Crystal record: Pb5SSe4 (Immm)

The starting structure is that of PbSe (Fm-3m), with 1/5 of the Se replaced by S in one ordered arrangement.

PBE: plane-wave DFT (GPAW), gave the structure
HSE06: hybrid DFT (VASP), at the PBE geometry
SevenNet-l3i5: machine-learned potential, relaxed for itself
rSCAN: meta-GGA DFT (VASP), at the PBE geometry

Computing times, on virtual CPUs of a shared server
Method | k-points | One run
PBE (GPAW) | 5×5×5 | 6.6 min on 4 CPUs
rSCAN (VASP) | 5×5×5 | not given
HSE06 (VASP) | 3×3×3 | not given
SevenNet-l3i5 | n/a | under 1 s on 1 CPU
One run is the wall time to compute the 10-atom cell from scratch, at fixed geometry with those k-points, plus any analysis of its bands, orbitals and charges, which differs between methods.

Spin-orbit coupling is left out of the properties listed below, though the crystal holds Pb. The formation energy's elemental references include the S8 molecule.

The crystal is orthorhombic (Immm). Its primitive cell in JSON:
{"lattice_angstrom": [[-4.3592, 0.0, 0.0], [0.0, 6.168, 0.0], [2.1796, -3.084, -10.9032]], "species": ["S", "Se", "Se", "Se", "Se", "Pb", "Pb", "Pb", "Pb", "Pb"], "fractional": [[0.0, 0.5, 0.0], [0.802, 0.302, 0.6039], [0.5999, 0.0999, 0.1997], [0.4001, 0.9001, 0.8003], [0.198, 0.698, 0.3961], [0.0, 0.0, 0.0], [0.7987, 0.7987, 0.5975], [0.5957, 0.5957, 0.1914], [0.4043, 0.4043, 0.8086], [0.2013, 0.2013, 0.4025]]}

Band gap (eV): PBE gives 0.38, HSE06 gives 0.90, rSCAN gives 0.70
Formation energy (eV/atom): PBE gives −0.556, SevenNet-l3i5 gives −0.562
Volume per atom (Å³): PBE gives 29.32, SevenNet-l3i5 gives 29.47
Bulk modulus (GPa): SevenNet-l3i5 gives 47

In PBE the gap is direct; the valence edge is mainly Se p and Pb s; the conduction edge is mainly Pb p.

At 0 K, SevenNet-l3i5 finds it unstable, with imaginary vibration at the zone centre (down to 39i cm⁻¹).